Relaxed structures: Au3Cu

Films of Au3Cu were cut with (10-10) or (11-20) faces. Each has the bulk's composition, and bare surfaces. Indices refer to the conventional cell of the ordered crystal (R-3m). On the cubic axes of the simpler crystal in which Cu and Au aren't told apart, (10-10) is of the type {211} and (11-20) is of the type {110}. The in-plane lattice was held at the bulk's, and all atoms relaxed.

Au3Cu (R-3m), relaxed in r2SCAN:
{"group": "R-3m", "cell": {"a": 2.878, "c": 27.168}, "sites": [["Au", "3b", 0, 0, 0.5], ["Au", "6c", 0, 0, 0.2573], ["Cu", "3a", 0, 0, 0]]}

Au3Cu (R-3m), relaxed in PBEsol:
{"group": "R-3m", "cell": {"a": 2.848, "c": 26.972}, "sites": [["Au", "3b", 0, 0, 0.5], ["Au", "6c", 0, 0, 0.2566], ["Cu", "3a", 0, 0, 0]]}

The (10-10) surface of Au3Cu (R-3m), 8.2 Å film, relaxed in r2SCAN:
40
Lattice="2.8771 0 0 0 27.182 0 0 0 20.3678" pbc="T T F"
Au 1.439 10.784 6.279
Au 1.439 4.211 6.59
Au 0 15.693 6.842
Au 1.439 24.915 6.836
Cu 1.439 17.806 7.196
Au 0 1.863 7.304
Cu 0 8.877 7.33
Au 1.439 13.409 7.565
Au 0 22.582 7.555
Au 1.439 6.797 7.853
Au 1.439 20.235 8.102
Cu 1.439 27.116 8.313
Au 0 11.184 8.695
Au 0 4.523 8.985
Cu 0 18.285 9.138
Au 0 25.109 9.257
Au 1.439 16.052 9.436
Cu 1.439 9.018 9.506
Au 1.439 2.031 9.885
Au 1.439 22.563 10.146
Au 0 13.679 10.222
Au 0 7.029 10.483
Cu 0 0.043 10.862
Au 0 20.191 10.932
Au 1.439 11.133 11.111
Cu 1.439 17.957 11.229
Au 1.439 4.537 11.383
Au 1.439 25.059 11.673
Cu 0 9.127 12.055
Au 0 16.008 12.266
Au 0 2.264 12.515
Au 1.439 13.661 12.813
Au 0 22.834 12.803
Cu 1.439 0.184 13.038
Au 1.439 7.198 13.064
Cu 0 18.436 13.172
Au 0 11.328 13.532
Au 1.439 20.55 13.526
Au 0 4.85 13.778
Au 0 25.459 14.088

The (10-10) surface of Au3Cu (R-3m), 8.2 Å film, relaxed in PBEsol:
40
Lattice="2.8481 0 0 0 26.9709 0 0 0 20.3678" pbc="T T F"
Au 1.424 10.74 6.332
Au 1.424 4.188 6.593
Au 1.424 24.769 6.841
Au 0 15.617 6.962
Cu 1.424 17.747 7.196
Au 0 1.884 7.381
Cu 0 8.816 7.377
Au 1.424 13.326 7.629
Au 0 22.446 7.554
Au 1.424 6.726 7.867
Au 1.424 20.131 8.209
Cu 1.424 26.917 8.389
Au 0 11.095 8.721
Au 0 4.461 8.981
Cu 0 18.122 9.145
Au 0 24.871 9.246
Au 1.424 15.896 9.475
Cu 1.424 8.949 9.552
Au 1.424 2.062 9.923
Au 1.424 22.421 10.124
Au 0 13.54 10.243
Au 0 6.928 10.445
Cu 0 0.041 10.816
Au 0 20.066 10.893
Au 1.424 11.091 11.122
Cu 1.424 17.839 11.223
Au 1.424 4.529 11.387
Au 1.424 24.866 11.647
Cu 0 9.044 11.979
Au 0 15.83 12.159
Au 0 2.265 12.501
Au 0 22.635 12.739
Au 1.424 13.515 12.814
Cu 1.424 0.175 12.991
Au 1.424 7.106 12.987
Cu 0 18.215 13.172
Au 1.424 20.344 13.406
Au 0 11.192 13.527
Au 0 4.802 13.775
Au 0 25.221 14.035

The (11-20) surface of Au3Cu (R-3m), 8.5 Å film, relaxed in r2SCAN:
24
Lattice="9.2116 -0.0241 0 -0.8858 4.904 0 0 0 20.0897" pbc="T T F"
Au 4.606 -0.012 6.518
Au 1.902 1.225 6.544
Au 6.423 3.655 6.544
Cu -0.443 2.452 6.761
Au 6.816 1.191 7.779
Au 4.163 2.44 7.781
Au 1.51 3.689 7.779
Cu 0 0 7.883
Cu -0.443 2.452 9.296
Au 4.606 -0.012 9.389
Au 1.878 1.187 9.387
Au 6.448 3.693 9.387
Au 6.891 1.241 10.703
Au 4.163 2.44 10.701
Au 1.435 3.639 10.703
Cu 0 0 10.793
Cu -0.443 2.452 12.207
Au 4.606 -0.012 12.309
Au 1.953 1.237 12.311
Au 6.373 3.643 12.311
Cu 0 0 13.329
Au 6.866 1.203 13.546
Au 1.46 3.677 13.546
Au 4.163 2.44 13.571

The (11-20) surface of Au3Cu (R-3m), 8.5 Å film, relaxed in PBEsol:
24
Lattice="9.1394 -0.0201 0 -0.8768 4.8544 0 0 0 20.0897" pbc="T T F"
Au 4.57 -0.01 6.53
Au 1.904 1.201 6.574
Au 6.359 3.633 6.574
Cu -0.438 2.427 6.809
Au 6.747 1.187 7.816
Au 4.131 2.417 7.8
Au 1.516 3.647 7.816
Cu 0 0 7.931
Cu -0.438 2.427 9.339
Au 4.57 -0.01 9.381
Au 1.894 1.195 9.382
Au 6.369 3.639 9.382
Au 6.807 1.212 10.708
Au 4.131 2.417 10.709
Au 1.455 3.622 10.708
Cu 0 0 10.751
Cu -0.438 2.427 12.159
Au 4.57 -0.01 12.289
Au 1.954 1.22 12.273
Au 6.308 3.615 12.273
Cu 0 0 13.28
Au 6.797 1.206 13.516
Au 1.465 3.628 13.516
Au 4.131 2.417 13.56
